Computed properties of HfScAu8Zn2 (P-1)

This crystal was built from HfAu4Zn (C2/m) by replacing 50% of the Hf by Sc in an ordered pattern.

r2SCAN: meta-GGA DFT, gave the structure
HSE06: hybrid DFT, relaxed for itself
PBEsol: plane-wave DFT, relaxed for itself

Computing times, on virtual CPUs of a shared AMD EPYC server
Method | k-points | One run
r2SCAN | 7×5×5 | 1.7 min on 2 CPUs
PBEsol | 7×5×5 | 1.9 min on 1 CPU
r2SCAN+D3(BJ)+SOC | 7×5×5 | 1.9 min on 16 CPUs
HSE06 | 7×5×5 | 72 s on 12 CPUs
HSE03 | 7×5×5 | 70 s on 12 CPUs
One run is the wall time to compute the 12-atom cell from scratch, at fixed geometry with those k-points, plus any analysis of its bands, orbitals and charges, which differs between methods.

HSE06 tends to make a metal's bands too wide and its moments too large, so a GGA is often nearer to measurement. The density of states is a broadened average over interpolated bands, and can be 20% or more from the value at the Fermi level itself.

The crystal is triclinic (P-1). Its primitive cell in extended XYZ format, in Å:
12
Lattice="-4.6662 -1.7886 -0.0042 -2.5214 1.7883 -6.2696 4.6679 -5.3701 0.002" pbc="T T T"
Zn 1.076 -3.563 -3.164
Zn -3.596 -1.807 -3.108
Sc 0 0 0
Hf 0.001 -3.579 -0.001
Au -4.473 -0.016 -5.178
Au 0.193 -1.779 -5.186
Au 1.954 -5.355 -1.094
Au -2.713 -3.591 -1.086
Au -0.68 -5.354 -2.155
Au -0.694 -1.803 -2.112
Au -1.84 -0.016 -4.117
Au -1.825 -3.567 -4.159

At 0 K, r2SCAN finds no imaginary vibration at the zone centre. Its r2SCAN energy of mixing from HfAu4Zn and ScAu4Zn in the C2/m structure is −3 meV/atom.

Property | r2SCAN | HSE06 | PBEsol
Formation energy (eV/atom) | −0.458 | −0.455 | −0.451
Volume per atom (Å³) | 17.45 | 17.55 | 17.01
Bulk modulus (GPa) | n/a | n/a | 149
Density of states within 0.4 eV of E_F (states/eV per atom) | 0.33 | 0.28 | 0.34
Shear modulus (GPa) | n/a | n/a | 40
Debye temperature from elasticity (K) | n/a | n/a | 209

It has no band gap in r2SCAN. It has none in HSE06 or HSE03 either.